Relaxed structures: LaNiBN

In LaNiBN, every Ni atom was replaced by Co or Cu. Each began in the structure of LaNiBN, and the atoms and the lattice relaxed within its symmetry.

LaNiBN (P4/nmm), relaxed in LDA (GPAW):
{"group": "P4/nmm", "origin": 2, "cell": {"a": 3.691, "c": 7.256}, "sites": [["B", "2c", 0.25, 0.25, 0.1364], ["La", "2c", 0.25, 0.25, 0.6775], ["N", "2c", 0.25, 0.25, 0.3343], ["Ni", "2a", 0.25, 0.75, 0]]}

LaNiBN (P4/nmm), relaxed in BLYP (SIESTA):
{"group": "P4/nmm", "origin": 2, "cell": {"a": 3.829, "c": 7.531}, "sites": [["B", "2c", 0.25, 0.25, 0.1403], ["La", "2c", 0.25, 0.25, 0.6777], ["N", "2c", 0.25, 0.25, 0.3355], ["Ni", "2a", 0.25, 0.75, 0]]}

LaCoBN (P4/nmm), relaxed in LDA (GPAW):
{"group": "P4/nmm", "origin": 2, "cell": {"a": 3.662, "c": 7.284}, "sites": [["B", "2c", 0.25, 0.25, 0.1345], ["Co", "2a", 0.25, 0.75, 0], ["La", "2c", 0.25, 0.25, 0.6806], ["N", "2c", 0.25, 0.25, 0.3363]]}

LaCoBN (P4/nmm), relaxed in BLYP (SIESTA):
{"group": "P4/nmm", "origin": 2, "cell": {"a": 3.791, "c": 7.538}, "sites": [["B", "2c", 0.25, 0.25, 0.1353], ["Co", "2a", 0.25, 0.75, 0], ["La", "2c", 0.25, 0.25, 0.6806], ["N", "2c", 0.25, 0.25, 0.3353]]}

LaCuBN (P4/nmm), relaxed in r2SCAN (VASP) (doubtful: two programs disagree under PBEsol):
{"group": "P4/nmm", "origin": 2, "cell": {"a": 3.725, "c": 7.843}, "sites": [["B", "2c", 0.25, 0.25, 0.165], ["Cu", "2a", 0.25, 0.75, 0], ["La", "2c", 0.25, 0.25, 0.6715], ["N", "2c", 0.25, 0.25, 0.3479]]}

LaCuBN (P4/nmm), relaxed in PBEsol (VASP) (doubtful: two programs disagree under PBEsol):
{"group": "P4/nmm", "origin": 2, "cell": {"a": 3.692, "c": 7.758}, "sites": [["B", "2c", 0.25, 0.25, 0.1634], ["Cu", "2a", 0.25, 0.75, 0], ["La", "2c", 0.25, 0.25, 0.6712], ["N", "2c", 0.25, 0.25, 0.3487]]}
